Relaxed structures: PbFI

In a sheet of strained PbFI, one Pb atom in 8 was replaced by Au or Bi. All runs used one cell of 24 atoms, in which the atoms relaxed at a fixed lattice.

Au substituting for Pb in a sheet of PbFI, under +1.5% of biaxial strain in its plane, 1 in 8, spin-polarized, relaxed in PBE (GPAW):
24
Lattice="-8.5584 0 0 0 -8.5584 0 0 0 19.0492" pbc="T T F"
I -2.14 -4.279 6.279
I -6.419 0 6.279
I -2.14 0 6.348
I -6.419 -4.279 6.503
Pb -4.223 -6.475 7.965
Pb -0.056 -6.475 7.965
Pb -4.223 -2.083 7.965
Pb -0.056 -2.083 7.965
F -2.14 -6.152 9.305
F -2.14 -2.406 9.305
F -8.292 0 9.305
F -4.546 0 9.305
F -6.419 -6.346 9.568
F -8.486 -4.279 9.568
F -4.352 -4.279 9.568
F -6.419 -2.212 9.568
Pb -6.419 -4.279 10.758
Pb -2.14 -4.279 10.818
Pb -6.419 0 10.818
Au -2.14 0 12.596
I -4.121 -6.577 12.709
I -0.158 -6.577 12.709
I -4.121 -1.981 12.709
I -0.158 -1.981 12.709

Bi substituting for Pb in a sheet of PbFI, under +1.5% of biaxial strain in its plane, 1 in 8, spin-polarized, relaxed in PBE (GPAW):
24
Lattice="-8.5584 0 0 0 -8.5584 0 0 0 19.0492" pbc="T T F"
I -2.14 -4.279 6.314
I -6.419 0 6.314
I -2.14 0 6.365
I -6.419 -4.279 6.491
Pb -4.231 -6.467 7.979
Pb -0.048 -6.467 7.979
Pb -4.231 -2.092 7.979
Pb -0.048 -2.092 7.979
F -2.14 -6.192 9.354
F -2.14 -2.366 9.354
F -8.332 0 9.354
F -4.506 0 9.354
F -6.419 -6.375 9.536
F -8.515 -4.279 9.536
F -4.323 -4.279 9.536
F -6.419 -2.183 9.536
Pb -6.419 -4.279 10.793
Pb -2.14 -4.279 10.801
Pb -6.419 0 10.801
Bi -2.14 0 12.333
I -8.528 -6.389 12.724
I -4.309 -6.389 12.724
I -8.528 -2.169 12.724
I -4.309 -2.169 12.724
